Hexagonal Ti2PtLiIn2 from first principles

This crystal was modelled from Ti2PtPdIn2 (P-6m2) by replacing Pd by Li.

Method
Structure relaxed by r2SCAN in our DFT code. Relaxed separately: the hybrid HSE06 (our DFT code).

Computing times, on virtual CPUs of a shared AMD EPYC server
Method | k-points | One run
r2SCAN (our DFT code) | 9×9×7 | 54 s on 1 CPU
rSCAN (VASP) | 9×9×7 | not given
HSE06 (our DFT code) | 7×7×6 | 86 s on 4 CPUs
One run is the wall time to compute the 6-atom cell from scratch, at fixed geometry with those k-points, plus any analysis of its bands, orbitals and charges, which differs between methods.

A machine-learned potential finds that this structure, once disturbed, distorts and gains at least 5 meV per atom. The plasma energy is the unscreened one, from the bands' slopes on the Fermi surface, which was sampled on a fine grid of its own, and not on the k-mesh. It is not the plasmon's energy, which is shifted by transitions between bands. Among metals that have been measured, Drude fits to optical data mostly come within 10% of such values for simple and noble metals. They are up to about 40% lower for transition metals and their compounds, and lower still for strongly correlated ones. The mean over directions is a root mean square, and can be far from the value in any one direction: here the values in the basal plane and along c differ by a factor of up to 2.5. Spin-orbit coupling can matter with Pt: in tests on metals with 5d elements, it lowered the plasma energy by 5% typically and 17% at most. The product ρλ of resistivity and mean free path follows from the Fermi surface alone, which was sampled on a fine grid of its own, and not on the k-mesh. It assumes one mean free path λ for all electrons, and gives neither ρ nor λ by itself. The smaller it is, the less resistivity a thin film's or wire's surfaces add. As a guide to real films it is rough: among metals that have been measured, fits to resistivity against thickness match it for some, and are larger for most, at times tenfold. The mean over directions is a harmonic one, and can be far from the value in any one direction: here the values in the basal plane and along c differ by a factor of up to 5.4. Spin-orbit coupling can matter with Pt: in tests on W and Pt, it raised ρλ by 10 to 25%. HSE06 tends to make a metal's bands too wide and its moments too large, so a GGA is often nearer to measurement.

Structure
data_Ti2PtLiIn2
_symmetry_space_group_name_H-M 'P-6m2'
_symmetry_Int_Tables_number 187
_cell_length_a 4.599
_cell_length_b 4.599
_cell_length_c 5.698
_cell_angle_alpha 90
_cell_angle_beta 90
_cell_angle_gamma 120
loop_
_atom_site_label
_atom_site_fract_x
_atom_site_fract_y
_atom_site_fract_z
Ti1 0 0 0.2529
Li1 0.3333 0.6667 0
In1 0.3333 0.6667 0.5
In2 0.6667 0.3333 0
Pt1 0.6667 0.3333 0.5

Properties
Property | Method and value
Formation energy (eV/atom) | r2SCAN gives −0.386, HSE06 gives −0.379
Volume per atom (Å³) | r2SCAN gives 17.40, HSE06 gives 17.28
Drude plasma energy (mean over directions), in eV | r2SCAN gives 3.42
Resistivity times mean free path, ρλ (mean over directions), in 10⁻¹⁶ Ω m² | r2SCAN gives 13.5

It has no band gap in r2SCAN, and the states at the Fermi level are mainly Ti d. It has none in HSE06 either.

Stability
At 0 K, PBEsol in our DFT code finds it unstable, with imaginary vibration at the zone centre (down to 25i cm⁻¹).